Relaxed structures: SnO2

In SnO2, every Sn atom was replaced by Ti, Ge or Nb. Each began in the structure of SnO2, and the atoms and the lattice relaxed within its symmetry.

TiO2 (P42/mnm), held on the lattice of SnO2, relaxed in PBEsol (VASP):
{"group": "P4_2/mnm", "cell": {"a": 4.773, "c": 3.217}, "sites": [["O", "4f", 0.1899, 0.8101, 0.5], ["Ti", "2a", 0, 0, 0]]}

TiO2 (P42/mnm), held on the lattice of SnO2, relaxed in PBE (CP2K):
{"group": "P4_2/mnm", "cell": {"a": 4.848, "c": 3.276}, "sites": [["O", "4f", 0.1881, 0.8119, 0.5], ["Ti", "2a", 0, 0, 0]]}
